Relaxed structures: GaAl2N3

In GaAl2N3, one Ga atom in 8 was replaced by Zn, Ge or Sn. All runs used one cell of 48 atoms, in which the atoms and the lattice relaxed.

Zn substituting for Ga in GaAl2N3 (P63mc), 1 in 8, relaxed in PBE (VASP):
{"group": "P3m1", "cell": {"a": 6.307, "c": 15.365}, "sites": [["Al", "1a", 0, 0, 0.001], ["Al", "1a", 0, 0, 0.6644], ["Al", "1c", "2/3", "1/3", 0.1638], ["Al", "1c", "2/3", "1/3", 0.5024], ["Al", "3d", 0.0003, 0.5002, 0.6657], ["Al", "3d", 0.166, 0.332, 0.5028], ["Al", "3d", 0.167, 0.334, 0.1637], ["Al", "3d", 0.5001, 0.0003, 0.0008], ["Ga", "1c", "2/3", "1/3", 0.8338], ["Ga", "3d", 0.1665, 0.3329, 0.8336], ["Ga", "3d", 0.5001, 0.0002, 0.3351], ["N", "1a", 0, 0, 0.1256], ["N", "1a", 0, 0, 0.4686], ["N", "1a", 0, 0, 0.7892], ["N", "1c", "2/3", "1/3", 0.2891], ["N", "1c", "2/3", "1/3", 0.6267], ["N", "1c", "2/3", "1/3", 0.9629], ["N", "3d", 0, 0.5, 0.4637], ["N", "3d", 0.1666, 0.3332, 0.9631], ["N", "3d", 0.1674, 0.3348, 0.6272], ["N", "3d", 0.1705, 0.3409, 0.2877], ["N", "3d", 0.5001, 0.0002, 0.7899], ["N", "3d", 0.5004, 0.0007, 0.1251], ["Zn", "1a", 0, 0, 0.3375]]}

Ge substituting for Ga in GaAl2N3 (P63mc), 1 in 8, relaxed in PBE (VASP):
{"group": "P3m1", "cell": {"a": 6.326, "c": 15.365}, "sites": [["Al", "1a", 0, 0, 0.0014], ["Al", "1a", 0, 0, 0.6653], ["Al", "1c", "2/3", "1/3", 0.1639], ["Al", "1c", "2/3", "1/3", 0.5027], ["Al", "3d", 0.0001, 0.5, 0.6659], ["Al", "3d", 0.1676, 0.3353, 0.503], ["Al", "3d", 0.1678, 0.3356, 0.1631], ["Al", "3d", 0.5003, 0.0007, 0.0007], ["Ga", "1c", "2/3", "1/3", 0.8337], ["Ga", "3d", 0.1665, 0.3331, 0.8339], ["Ga", "3d", 0.5006, 0.0013, 0.3344], ["Ge", "1a", 0, 0, 0.3334], ["N", "1a", 0, 0, 0.1265], ["N", "1a", 0, 0, 0.4645], ["N", "1a", 0, 0, 0.7896], ["N", "1c", "2/3", "1/3", 0.2891], ["N", "1c", "2/3", "1/3", 0.6269], ["N", "1c", "2/3", "1/3", 0.963], ["N", "3d", 0, 0.5, 0.4638], ["N", "3d", 0.0001, 0.5001, 0.79], ["N", "3d", 0.1663, 0.3325, 0.2891], ["N", "3d", 0.1666, 0.3332, 0.9637], ["N", "3d", 0.167, 0.3339, 0.6269], ["N", "3d", 0.5006, 0.0011, 0.1255]]}

Sn substituting for Ga in GaAl2N3 (P63mc), 1 in 8, relaxed in PBE (VASP):
{"group": "P3m1", "cell": {"a": 6.347, "c": 15.454}, "sites": [["Al", "1a", 0, 0, 0.0007], ["Al", "1a", 0, 0, 0.6651], ["Al", "1c", "2/3", "1/3", 0.1627], ["Al", "1c", "2/3", "1/3", 0.5031], ["Al", "3d", 0.1689, 0.3378, 0.5064], ["Al", "3d", 0.1689, 0.3378, 0.1602], ["Al", "3d", 0.5001, 0.0001, 0.6677], ["Al", "3d", 0.5006, 0.0011, 0.9993], ["Ga", "1c", "2/3", "1/3", 0.834], ["Ga", "3d", 0.1662, 0.3324, 0.8338], ["Ga", "3d", 0.5004, 0.0007, 0.3339], ["N", "1a", 0, 0, 0.1257], ["N", "1a", 0, 0, 0.4777], ["N", "1a", 0, 0, 0.7894], ["N", "1c", "2/3", "1/3", 0.2884], ["N", "1c", "2/3", "1/3", 0.6274], ["N", "1c", "2/3", "1/3", 0.9621], ["N", "3d", 0.0008, 0.5004, 0.4641], ["N", "3d", 0.1664, 0.3328, 0.963], ["N", "3d", 0.1684, 0.3368, 0.6294], ["N", "3d", 0.176, 0.3521, 0.2841], ["N", "3d", 0.5002, 0.0004, 0.7909], ["N", "3d", 0.5011, 0.0022, 0.1231], ["Sn", "1a", 0, 0, 0.3358]]}
